Relaxed structures: Au6Ag2In

Films of Au6Ag2In with (010) faces were cut to different thicknesses. Each has the bulk's composition, and bare surfaces. Indices refer to the conventional cell of the ordered crystal (C2/m). The in-plane lattice was held at the bulk's, and all atoms relaxed.

Au6Ag2In (C2/m), relaxed in PBEsol:
{"group": "C2/m", "cell": {"a": 9.107, "b": 4.171, "c": 8.632, "beta": 108.15}, "sites": [["Ag", "4i", 0.1731, 0.5, 0.2291], ["Au", "4i", 0.0032, 0, 0.3329], ["Au", "4i", 0.1639, 0.5, 0.5539], ["Au", "4i", 0.1642, 0.5, 0.8888], ["In", "2a", 0, 0, 0]]}

The (010) surface of Au6Ag2In (C2/m), 4.2 Å film, relaxed in r2SCAN:
18
Lattice="8.6991 0.0406 0 -2.819 8.7249 0 0 0 15.0859" pbc="T T F"
In -1.41 4.362 6.249
Ag 1.464 1.544 6.405
Ag 4.417 7.221 6.405
Au 4.437 4.231 6.504
Au 1.443 4.534 6.504
Au 4.456 1.426 6.586
Au 7.314 1.376 6.614
Au 1.424 7.339 6.586
Au -1.434 7.389 6.614
Au -0.024 3.027 8.472
Au 2.834 2.977 8.5
Au 5.905 5.739 8.472
Au 3.046 5.789 8.5
Au 2.853 0.172 8.581
Au 3.027 8.593 8.581
Ag 5.826 2.859 8.681
Ag 0.054 5.907 8.681
In 0 0 8.837

The (010) surface of Au6Ag2In (C2/m), 4.2 Å film, relaxed in PBEsol:
18
Lattice="8.6314 0.0004 0 -2.8371 8.654 0 0 0 15.0859" pbc="T T F"
In -1.419 4.327 6.294
Ag 1.436 1.507 6.446
Ag 4.359 7.147 6.446
Au 4.358 4.196 6.526
Au 1.437 4.458 6.526
Au 7.23 1.347 6.612
Au 4.403 1.409 6.587
Au 1.392 7.246 6.587
Au -1.436 7.307 6.612
Au 2.81 2.919 8.498
Au -0.017 2.98 8.474
Au 2.984 5.736 8.498
Au 5.812 5.674 8.474
Au 2.855 0.131 8.56
Ag 5.777 2.82 8.64
Ag 0.017 5.834 8.64
Au 2.939 8.524 8.56
In 0 0 8.792

The (010) surface of Au6Ag2In (C2/m), 6.3 Å film, relaxed in r2SCAN:
27
Lattice="8.6991 0.0406 0 -2.819 8.7249 0 0 0 17.1717" pbc="T T F"
In -1.41 4.362 6.243
Ag 1.464 1.545 6.478
Au 4.401 4.303 6.546
Au 1.479 4.462 6.546
Ag 4.417 7.221 6.478
Au 4.398 1.445 6.575
Au 7.256 1.482 6.562
Au -1.376 7.283 6.562
Au 1.482 7.32 6.575
In 0 0 8.586
Au 2.842 0.108 8.586
Au 2.871 2.94 8.586
Ag 5.827 2.904 8.586
Au -0.019 2.999 8.586
Au 3.009 5.825 8.586
Au 5.899 5.767 8.586
Ag 0.053 5.861 8.586
Au 3.038 8.657 8.586
Au 4.398 1.445 10.596
Au 7.256 1.482 10.61
Au 4.401 4.303 10.626
Au 1.479 4.462 10.626
Au -1.376 7.283 10.61
Au 1.482 7.32 10.596
Ag 1.464 1.545 10.694
Ag 4.417 7.221 10.694
In -1.41 4.362 10.929

The (010) surface of Au6Ag2In (C2/m), 6.3 Å film, relaxed in PBEsol:
27
Lattice="8.6314 0.0004 0 -2.8371 8.654 0 0 0 17.1717" pbc="T T F"
In -1.419 4.327 6.286
Ag 1.446 1.512 6.512
Ag 4.349 7.142 6.512
Au 4.353 1.419 6.592
Au 7.186 1.435 6.587
Au 4.339 4.252 6.576
Au 1.455 4.403 6.576
Au -1.391 7.22 6.587
Au 1.441 7.236 6.592
In 0 0 8.586
Au 2.838 0.076 8.586
Au 2.848 2.892 8.586
Ag 5.775 2.86 8.586
Au -0.015 2.955 8.586
Au 5.81 5.7 8.586
Ag 0.02 5.795 8.586
Au 2.946 5.763 8.586
Au 2.956 8.579 8.586
Au 4.353 1.419 10.579
Au 7.186 1.435 10.585
Au 4.339 4.252 10.596
Au 1.455 4.403 10.596
Au -1.391 7.22 10.585
Au 1.441 7.236 10.579
Ag 1.446 1.512 10.659
Ag 4.349 7.142 10.659
In -1.419 4.327 10.886

The (010) surface of Au6Ag2In (C2/m), 8.3 Å film, relaxed in r2SCAN:
36
Lattice="8.6991 0.0406 0 -2.819 8.7249 0 0 0 19.2576" pbc="T T F"
In -1.41 4.362 6.125
Au 4.407 1.464 6.541
Ag 1.472 1.564 6.481
Au 4.435 4.301 6.539
Au 1.445 4.465 6.539
Ag 4.408 7.201 6.481
Au 1.473 7.302 6.541
Au 7.248 1.554 6.559
Au -1.368 7.211 6.559
In 0 0 8.482
Au 2.882 0.084 8.557
Au -0.015 3.015 8.592
Au 2.904 2.96 8.566
Au 2.976 5.806 8.566
Au 5.895 5.75 8.592
Au 2.998 8.681 8.557
Ag 5.812 2.875 8.657
Ag 0.068 5.89 8.657
Ag 1.478 1.528 10.6
Ag 4.402 7.238 10.6
Au 4.385 1.443 10.691
Au 7.305 1.388 10.665
Au 4.408 4.319 10.701
Au 1.472 4.447 10.701
Au 1.495 7.322 10.691
Au -1.425 7.378 10.665
In -1.41 4.362 10.776
Au 2.855 0.102 12.719
Au 0.041 2.849 12.699
Au 2.883 2.939 12.716
Au 2.998 5.826 12.716
Au 5.839 5.916 12.699
Au 3.025 8.663 12.719
Ag 5.818 2.839 12.776
Ag 0.063 5.927 12.776
In 0 0 13.133

The (010) surface of Au6Ag2In (C2/m), 8.3 Å film, relaxed in PBEsol:
36
Lattice="8.6314 0.0004 0 -2.8371 8.654 0 0 0 19.2576" pbc="T T F"
In -1.419 4.327 6.249
Ag 1.457 1.521 6.523
Ag 4.337 7.134 6.523
Au 4.357 1.433 6.579
Au 7.181 1.478 6.592
Au 4.357 4.253 6.583
Au 1.438 4.401 6.583
Au -1.387 7.177 6.592
Au 1.437 7.221 6.579
In 0 0 8.515
Au 2.865 0.055 8.581
Ag 5.759 2.835 8.648
Au 2.874 2.906 8.59
Au -0.013 2.961 8.6
Au 2.92 5.748 8.59
Au 5.808 5.693 8.6
Ag 0.036 5.82 8.648
Au 2.929 8.6 8.581
Ag 1.454 1.493 10.61
Ag 4.34 7.162 10.61
Au 4.339 1.421 10.668
Au 7.226 1.366 10.657
In -1.419 4.327 10.742
Au 4.348 4.273 10.677
Au 1.447 4.382 10.677
Au 1.456 7.233 10.668
Au -1.432 7.288 10.657
Au 2.856 0.074 12.675
Au 0.032 2.85 12.665
Ag 5.756 2.807 12.734
Au 2.856 2.894 12.678
Ag 0.039 5.848 12.734
Au 2.939 5.76 12.678
Au 5.763 5.805 12.665
Au 2.938 8.58 12.675
In 0 0 13.009
